Computed properties of RbNaGeF6 (P3m1)

This crystal was built from RbKGeF6 (P3m1; itself made from K2PtF6 by substitution) by replacing K by Na.

How was it computed?
Quantum ESPRESSO relaxed the cell in PBE, with PseudoDojo 0.4.1 norm-conserving PBE pseudopotentials, cutoffs of 80 Ry for the orbitals and 320 Ry for the density, and Gaussian smearing of 0.02 eV. That geometry also served for the hybrid HSE06@PBE (GPAW). A copy was also relaxed with the machine-learned potential SevenNet-l3i5.

Computing times, on virtual CPUs of a shared server
Method | k-points | One run
PBE (Quantum ESPRESSO) | 5×5×6 | 3.9 min on 2 CPUs
HSE06@PBE (GPAW) | 3×3×3 | not given
SevenNet-l3i5 | n/a | 1.3 s on 1 CPU
One run is the wall time to compute the 9-atom cell from scratch, at fixed geometry with those k-points, plus any analysis of its bands, orbitals and charges, which differs between methods.

An atom moved by 0.9 Å as the cell relaxed, so its bonds may not be those that it was built with. A machine-learned potential finds that this structure, once disturbed, distorts and gains at least 33 meV per atom.

Where are the atoms?
The crystal is trigonal (P3m1). Its primitive cell in POSCAR format:
RbNaGeF6
1.0
5.7214 0 0
-2.8607 4.9549 0
0 0 5.4333
F Na Ge Rb
6 1 1 1
Direct
0.1812 0.8188 0.7735
0.1812 0.3624 0.7735
0.6376 0.8188 0.7735
0.4851 0.5149 0.1567
0.4851 0.9703 0.1567
0.0297 0.5149 0.1567
0.6667 0.3333 0.893
0.3333 0.6667 0.9617
0 0 0.3548

Na has 3 F at 2.30 Å; Ge has 6 F at 1.82 to 1.84 Å.

What does the calculation predict?
Property | PBE | HSE06@PBE | SevenNet-l3i5
Band gap (eV) | 5.71 | 7.97 | n/a
Formation energy (eV/atom) | −2.722 | n/a | −2.737
Volume per atom (Å³) | 17.11 | n/a | 17.03

In PBE the gap is direct; the valence edge is mainly F p.

What is known of its stability?
At 0 K, SevenNet-l3i5 finds it unstable, with imaginary vibration at the zone centre (down to 78i cm⁻¹).